Relaxed structures: TiGe3O8

In TiGe3O8, every Ge atom was replaced by Si or Hf. Each began in the structure of TiGe3O8, and the atoms and the lattice relaxed within its symmetry.

TiHf3O8 (C2/m), relaxed in PBE (VASP):
{"group": "C2/m", "cell": {"a": 9.591, "b": 6.333, "c": 4.812, "beta": 90.08}, "sites": [["Hf", "2a", 0, 0, 0], ["Hf", "4f", 0.25, 0.25, 0.5], ["O", "4i", 0.1487, 0, 0.3119], ["O", "4i", 0.1516, 0.5, 0.2924], ["O", "8j", 0.0957, 0.2613, 0.8096], ["Ti", "2b", 0, 0.5, 0]]}

TiSi3O8 (C2/m), held on the lattice of TiGe3O8, relaxed in PBE (VASP):
{"group": "C2/m", "cell": {"a": 9.042, "b": 5.871, "c": 4.523, "beta": 90.19}, "sites": [["O", "4i", 0.1571, 0, 0.6999], ["O", "4i", 0.159, 0.5, 0.6652], ["O", "8j", 0.0968, 0.234, 0.1942], ["Si", "2a", 0, 0, 0], ["Si", "4f", 0.25, 0.25, 0.5], ["Ti", "2b", 0, 0.5, 0]]}
